Sc3Zr2Co2 (C2/m)

The starting structure is a calculated one from the Alexandria database (agm003311422).

Method
VASP relaxed the cell in r2SCAN, with PBE PAW potentials (Sc_sv, Co, Zr_sv), a 450 eV cutoff, Gaussian smearing of 0.1 eV. That geometry also served for BEEF-vdW (VASP). A copy was also relaxed with PBEsol (VASP) and the machine-learned potential MACE-MPA-0.

Computing times, on virtual CPUs of a shared AMD EPYC server
Method | k-points | One run
r2SCAN (VASP) | 12×12×12 | not given
PBEsol (VASP) | 12×12×12 | not given
BEEF-vdW (VASP) | 12×12×12 | not given
MACE-MPA-0 | n/a | under 1 s on 1 CPU
PBEsol+DMFT (w2dynamics) | 12×12×12 | 13 min on 16 CPUs
One run is the wall time to compute the 7-atom cell from scratch, at fixed geometry with those k-points, plus any analysis of its bands, orbitals and charges, which differs between methods. DMFT's k-points and times are for primitive cells, which can have fewer atoms, and one run covers its bands and all the iterations of its loop.

The properties listed below are for a state with no moment on Co. BEEF-vdW is a GGA with nonlocal correlation for dispersion forces, fitted with surface chemistry in mind. The density of states is a broadened average over interpolated bands, and can be 20% or more from the value at the Fermi level itself. The k-mesh alone can make changes of about 3% in the density of states, so its trend here is hardly resolved.

Properties
Property | r2SCAN | PBEsol | MACE-MPA-0 | BEEF-vdW
Formation energy (eV/atom) | −0.167 | −0.238 | −0.239 | n/a
Volume per atom (Å³) | 19.53 | 18.74 | 19.62 | n/a
Bulk modulus (GPa) | n/a | n/a | 80 | n/a
Density of states at E_F (states/eV per atom) | 0.98 | 1.10 | n/a | 1.10

It has no band gap in r2SCAN, and the states at the Fermi level are mainly Sc d, Zr d and Co d. Dynamical mean-field theory (PBEsol+DMFT in w2dynamics; U = 7.3 eV and J = 0.88 eV on Co d) describes the paramagnet at 600 K. Such results depend on U and J. The paramagnet is a Fermi liquid. It has a mass enhancement of 1.1 and no large unscreened d moment.

Stability
At 0 K, MACE-MPA-0 finds no imaginary vibration in a supercell of 56 atoms.

Structure
The crystal is monoclinic (C2/m). Its primitive cell in POSCAR format:
Sc3Zr2Co2
1.0
0 -3.2624 0
-5.5192 1.6312 -0.0453
-2.0739 1.6312 -7.6089
Sc Co Zr
3 2 2
Direct
0 0 0
0.883 0.1949 0.571
0.117 0.8051 0.429
0.6817 0.1316 0.2318
0.3183 0.8684 0.7682
0.6656 0.5186 0.8126
0.3344 0.4814 0.1874